Relaxed structures: Ni3C

In Ni3C, a fraction x of the Ni atoms was replaced by Pd. Every composition used one cell of 8 atoms with 6 of these sites, and the atoms and the lattice relaxed.

Ni3C (R-3c), relaxed in HSE06:
{"group": "R-3c", "cell": {"a": 4.562, "c": 12.685}, "sites": [["C", "6b", 0, 0, 0], ["Ni", "18e", 0, 0.3303, 0.25]]}

Ni5PdC2 (C2), relaxed in PBEsol (doubtful: the result may have an error that comes from the set-up or the analysis):
{"group": "C2", "cell": {"a": 8.129, "b": 4.558, "c": 5.037, "beta": 120.22}, "sites": [["C", "4c", 0.2385, 0.7443, 0.7373], ["Ni", "2b", 0, 0.5768, 0.5], ["Ni", "4c", 0.1607, 0.0779, 0.4922], ["Ni", "4c", 0.1658, 0.9231, 0.9976], ["Pd", "2a", 0, 0.4325, 0]]}

Ni5PdC2 (C2), relaxed in HSE06:
{"group": "C2", "cell": {"a": 8.267, "b": 4.559, "c": 5.042, "beta": 121.08}, "sites": [["C", "4c", 0.2374, 0.7444, 0.7354], ["Ni", "2b", 0, 0.5793, 0.5], ["Ni", "4c", 0.1622, 0.0747, 0.4888], ["Ni", "4c", 0.169, 0.9255, 0.9964], ["Pd", "2a", 0, 0.4314, 0]]}

Ni3Pd3C2 (C2), relaxed in PBEsol (doubtful: the result may have an error that comes from the set-up or the analysis):
{"group": "C2", "cell": {"a": 8.359, "b": 4.766, "c": 5.297, "beta": 122.04}, "sites": [["C", "4c", 0.2383, 0.2582, 0.2613], ["Ni", "2a", 0, 0.4153, 0], ["Ni", "4c", 0.1726, 0.0829, 0.5063], ["Pd", "2b", 0, 0.5658, 0.5], ["Pd", "4c", 0.1582, 0.9183, 0.9874]]}

Ni3Pd3C2 (C2), relaxed in HSE06 (doubtful: the result may have an error that comes from the set-up or the analysis):
{"group": "C2", "cell": {"a": 8.411, "b": 4.812, "c": 5.288, "beta": 122.19}, "sites": [["C", "4c", 0.2363, 0.2568, 0.2628], ["Ni", "2a", 0, 0.4113, 0], ["Ni", "4c", 0.1752, 0.0806, 0.5085], ["Pd", "2b", 0, 0.5699, 0.5], ["Pd", "4c", 0.1597, 0.922, 0.9868]]}

Pd3C (R-3c), relaxed in HSE06:
{"group": "R-3c", "cell": {"a": 5.06, "c": 14.124}, "sites": [["C", "6b", 0, 0, 0], ["Pd", "18e", 0, 0.3377, 0.75]]}
